Relaxed structures: MnPtTe2

A uniaxial stress strained MnPtTe2 along [11-20]. Positive strain is tensile. The atoms and the rest of the lattice relaxed, so that the only stress is the imposed one.

MnPtTe2 (P-3m1), -1.5% uniaxial strain along [11-20], spin-polarized, relaxed in PBE (VASP):
{"group": "C2/m", "cell": {"a": 7.634, "b": 4.225, "c": 5.54, "beta": 93.8}, "sites": [["Mn", "2a", 0, 0, 0], ["Pt", "2c", 0, 0, 0.5], ["Te", "4i", 0.1645, 0.5, 0.7565]]}

MnPtTe2 (P-3m1), -0.75% uniaxial strain along [11-20], spin-polarized, relaxed in PBE (VASP):
{"group": "C2/m", "cell": {"a": 7.495, "b": 4.258, "c": 5.552, "beta": 91.32}, "sites": [["Mn", "2a", 0, 0, 0], ["Pt", "2c", 0, 0, 0.5], ["Te", "4i", 0.1661, 0.5, 0.7562]]}

MnPtTe2 (P-3m1), +0.75% uniaxial strain along [11-20], spin-polarized, relaxed in PBE (VASP):
{"group": "C2/m", "cell": {"a": 7.389, "b": 4.322, "c": 5.548, "beta": 90.83}, "sites": [["Mn", "2a", 0, 0, 0], ["Pt", "2c", 0, 0, 0.5], ["Te", "4i", 0.1668, 0.5, 0.2438]]}

MnPtTe2 (P-3m1), +1.5% uniaxial strain along [11-20], spin-polarized, relaxed in PBE (VASP):
{"group": "C2/m", "cell": {"a": 7.361, "b": 4.354, "c": 5.54, "beta": 91.23}, "sites": [["Mn", "2a", 0, 0, 0], ["Pt", "2c", 0, 0, 0.5], ["Te", "4i", 0.1667, 0.5, 0.2439]]}

MnPtTe2 (P-3m1), +1.5% uniaxial strain along [11-20], other dimensions held, spin-polarized, relaxed in PBE (VASP):
{"group": "C2/m", "cell": {"a": 7.43, "b": 4.354, "c": 5.553, "beta": 90.0}, "sites": [["Mn", "2a", 0, 0, 0], ["Pt", "2c", 0, 0, 0.5], ["Te", "4i", 0.1666, 0.5, 0.755]]}
